Tetragonal NaLaGe2O6 from first principles

This crystal was modelled from NaLaSn2O6 (I-42m; itself made from SrTiO3 by substitution) by replacing Sn by Ge.

Method
We optimised the atoms and lattice with plane-wave PBEsol in VASP, keeping the symmetry. We then ran the hybrid HSE06@PBE (GPAW) on the result. For comparison we relaxed it with the machine-learned potential MACE-MPA-0 and r2SCAN (VASP).

Computing times, on virtual CPUs of a shared server
Method | k-points | One run
PBEsol (VASP) | 6×6×6 | not given
r2SCAN (VASP) | 6×6×6 | not given
HSE06@PBE (GPAW) | 4×4×4 | 4.3 min on 4 CPUs
MACE-MPA-0 | n/a | under 1 s on 1 CPU
One run is the wall time to compute the 10-atom cell from scratch, at fixed geometry with those k-points, plus any analysis of its bands, orbitals and charges, which differs between methods.

Structure
The crystal is tetragonal (I-42m). Its primitive cell in extended XYZ format, in Å:
10
Lattice="-2.6389 2.6389 3.8256 2.6389 -2.6389 3.8256 2.6389 2.6389 -3.8256" pbc="T T T"
O 1.546 1.546 1.891
O 1.093 -1.093 1.935
O -1.093 1.093 1.935
O 1.093 1.093 5.717
O 0 2.639 0
O 2.639 0 0
Na 0 0 3.826
Ge 0 2.639 1.913
Ge 2.639 0 1.913
La 0 0 0

Stability
At 0 K, MACE-MPA-0 finds it unstable, with imaginary vibration at the zone centre (down to 82i cm⁻¹).

Properties
Band gap (eV): PBEsol gives 1.36, HSE06@PBE gives 2.77, r2SCAN gives 1.88
Formation energy (eV/atom): PBEsol gives −2.236, MACE-MPA-0 gives −2.248, r2SCAN gives −2.373
Volume per atom (Å³): PBEsol gives 10.66, MACE-MPA-0 gives 11.06, r2SCAN gives 10.65
Harmonic-mean electron mass (m_e): PBEsol gives 0.346, r2SCAN gives 0.324

In PBEsol the gap is nearly direct; the valence edge is mainly O p; the conduction edge is mainly Ge s and O p.